Relaxed structures: CdSe

One point defect at a time was put into strained CdSe: Se vacancy; Cd interstitial. The perfect cell has 32 atoms. Its lattice was held, and the atoms relaxed.

A neutral Se vacancy in CdSe (Cmc21), under -0.8% of biaxial strain in the (11-20) plane, 32-atom cell, relaxed in PBEsol:
31
Lattice="-6.9746 7.4022 0 -6.9746 -7.4022 0 6.9746 0 8.6689" pbc="T T T"
Se -9.35 -2.403 0.014
Se -2.734 -2.41 0.032
Cd -10.423 2.43 0.034
Se -6.101 -4.763 0.067
Cd -7.057 4.919 0.114
Cd -6.629 -2.061 0.384
Cd -4.172 -1.118 1.934
Cd -6.65 0.684 1.962
Cd -10.444 -1.184 2.069
Se -9.356 1.198 2.132
Se -2.751 1.184 2.133
Cd -0.104 1.228 2.08
Se -6.1 6.173 2.216
Se -2.816 -2.337 4.121
Se -6.19 2.32 4.18
Cd -3.349 -4.915 4.258
Cd -0.149 -2.561 4.276
Se 0.928 2.411 4.252
Cd -3.559 2.463 4.313
Se -2.628 4.951 4.296
Cd -7.085 -2.709 4.852
Se -2.605 -6.124 6.487
Cd -3.356 -1.277 6.485
Se 0.812 -1.329 6.479
Cd 3.453 -1.215 6.464
Cd 0.057 1.193 6.453
Se -2.606 1.268 6.475
Cd -6.928 1.358 6.535
Se -6.049 -1.185 6.656
Se 0.885 2.444 8.642
Cd 3.54 2.572 8.655

A neutral Cd interstitial in CdSe (Cmc21), under -0.8% of biaxial strain in the (11-20) plane, 32-atom cell, relaxed in PBEsol:
33
Lattice="-6.9746 7.4022 0 -6.9746 -7.4022 0 6.9746 0 8.6689" pbc="T T T"
Se -6.103 -4.933 0.006
Se -9.561 -2.525 0.006
Cd -10.458 2.501 0.036
Cd -10.496 -1.412 2.167
Se -6.085 -1.257 2.167
Cd -3.457 -1.213 2.167
Se -9.669 1.077 2.167
Cd -6.954 1.189 2.167
Se -2.591 1.249 2.167
Cd 0.039 1.249 2.167
Cd -8.4 3.719 2.167
Se -6.121 6.17 2.167
Cd -3.483 -4.901 4.298
Cd -6.942 -2.456 4.336
Se 0.872 2.469 4.329
Se -2.586 4.877 4.328
Cd -0.007 -2.456 4.379
Se -6.059 2.44 4.353
Cd -3.445 2.403 4.371
Se -2.717 -2.35 4.472
Cd 3.444 -1.16 6.337
Se -2.593 -6.127 6.431
Se -6.143 -1.225 6.512
Se 0.832 -1.225 6.491
Cd -6.947 1.263 6.507
Cd 0.027 1.263 6.497
Se -2.593 1.275 6.572
Cd -3.531 -1.16 6.666
Se 4.258 -2.35 8.532
Cd 3.53 2.403 8.633
Cd -0.007 4.946 8.624
Cd 0.033 -2.456 8.667
Se 0.915 2.44 8.651
